Relaxed structures: TaVCo2

Hydrostatic pressure was applied to TaVCo2. The atoms and the lattice relaxed at each pressure.

TaVCo2 (P21/m), relaxed in PBEsol (GPAW):
{"group": "P2_1/m", "cell": {"a": 4.808, "b": 3.854, "c": 5.828, "beta": 108.0}, "sites": [["Co", "2e", 0.3177, 0.25, 0.1807], ["Co", "2e", 0.326, 0.25, 0.728], ["Ta", "2e", 0.2159, 0.75, 0.4266], ["V", "2e", 0.2072, 0.75, 0.9279]]}

TaVCo2 (P21/m), at 4 GPa, relaxed in r2SCAN (VASP):
{"group": "P2_1/m", "cell": {"a": 4.812, "b": 3.835, "c": 5.806, "beta": 107.94}, "sites": [["Co", "2e", 0.3152, 0.25, 0.1811], ["Co", "2e", 0.3253, 0.25, 0.7268], ["Ta", "2e", 0.2156, 0.75, 0.4263], ["V", "2e", 0.2109, 0.75, 0.9285]]}

TaVCo2 (P21/m), at 4 GPa, relaxed in PBEsol (GPAW):
{"group": "P2_1/m", "cell": {"a": 4.784, "b": 3.845, "c": 5.775, "beta": 107.95}, "sites": [["Co", "2e", 0.3173, 0.25, 0.1811], ["Co", "2e", 0.3266, 0.25, 0.7277], ["Ta", "2e", 0.2152, 0.75, 0.4265], ["V", "2e", 0.2066, 0.75, 0.9276]]}

TaVCo2 (P21/m), at 8 GPa, relaxed in r2SCAN (VASP):
{"group": "P2_1/m", "cell": {"a": 4.787, "b": 3.822, "c": 5.77, "beta": 107.95}, "sites": [["Co", "2e", 0.315, 0.25, 0.1811], ["Co", "2e", 0.3258, 0.25, 0.7269], ["Ta", "2e", 0.2152, 0.75, 0.4262], ["V", "2e", 0.2103, 0.75, 0.9283]]}

TaVCo2 (P21/m), at 8 GPa, relaxed in PBEsol (GPAW):
{"group": "P2_1/m", "cell": {"a": 4.762, "b": 3.841, "c": 5.719, "beta": 107.93}, "sites": [["Co", "2e", 0.317, 0.25, 0.1815], ["Co", "2e", 0.3274, 0.25, 0.7271], ["Ta", "2e", 0.2142, 0.75, 0.4263], ["V", "2e", 0.2062, 0.75, 0.9273]]}

TaVCo2 (P21/m), at 12 GPa, relaxed in r2SCAN (VASP):
{"group": "P2_1/m", "cell": {"a": 4.882, "b": 4.167, "c": 5.263, "beta": 114.52}, "sites": [["Co", "2e", 0.3121, 0.25, 0.1549], ["Co", "2e", 0.3342, 0.25, 0.6952], ["Ta", "2e", 0.2024, 0.75, 0.402], ["V", "2e", 0.1869, 0.75, 0.8984]]}

TaVCo2 (P21/m), at 12 GPa, relaxed in PBEsol (GPAW):
{"group": "P2_1/m", "cell": {"a": 4.893, "b": 4.156, "c": 5.235, "beta": 114.98}, "sites": [["Co", "2e", 0.314, 0.25, 0.1524], ["Co", "2e", 0.3348, 0.25, 0.6934], ["Ta", "2e", 0.2015, 0.75, 0.4002], ["V", "2e", 0.1812, 0.75, 0.8943]]}
